La4O3Se3 (Pmc21)

La4O3Se3 was derived from La4S3Se3 (Pmc21; itself made from Sb2S3 by substitution) by replacing S by O.

Structure relaxed by PBE in the program VASP. Also run on that structure: the hybrid HSE06@PBE (GPAW). Relaxed separately: the machine-learned potential MACE-MPA-0.

Computing times, on virtual CPUs of a shared server
Method | k-points | One run
PBE (VASP) | 5×2×2 | not given
HSE06@PBE (GPAW) | 3×1×1 | 6 min on 8 CPUs
MACE-MPA-0 | n/a | under 1 s on 1 CPU
One run is the wall time to compute the 20-atom cell from scratch, at fixed geometry with those k-points, plus any analysis of its bands, orbitals and charges, which differs between methods.

An atom moved by 1.6 Å as the cell relaxed, so its bonds may not be those that it was built with. A machine-learned potential finds that this structure, once disturbed, distorts and gains at least 149 meV per atom.

The crystal is orthorhombic (Pmc21). Its primitive cell in extended XYZ format, in Å:
20
Lattice="3.9268 0 0 0 10.4109 0 0 0 11.7806" pbc="T T T"
O 1.963 1.687 0.476
O 0 4.532 11.645
O 0 5.878 5.755
O 1.963 8.724 6.367
O 0 8.747 4.314
O 0 1.664 10.205
Se 1.963 8.878 9.782
Se 0 7.813 1.371
Se 0 2.598 7.262
Se 1.963 1.533 3.891
Se 1.963 5.542 8.645
Se 1.963 4.869 2.754
La 1.963 2.703 9.775
La 0 2.871 1.532
La 0 7.54 7.422
La 1.963 7.708 3.884
La 0 10.27 11.466
La 1.963 6.029 11.678
La 1.963 4.382 5.788
La 0 0.141 5.575

Property | PBE | HSE06@PBE | MACE-MPA-0
Band gap (eV) | 1.43 | 2.34 | n/a
Formation energy (eV/atom) | −2.591 | n/a | −2.674
Volume per atom (Å³) | 24.08 | n/a | 23.63
Harmonic-mean electron mass (m_e) | 0.891 | n/a | n/a

In PBE the gap is nearly direct; the valence edge is mainly Se p; the conduction edge is mainly La d.

At 0 K, MACE-MPA-0 finds it unstable, with imaginary vibration at the zone centre (down to 28i cm⁻¹).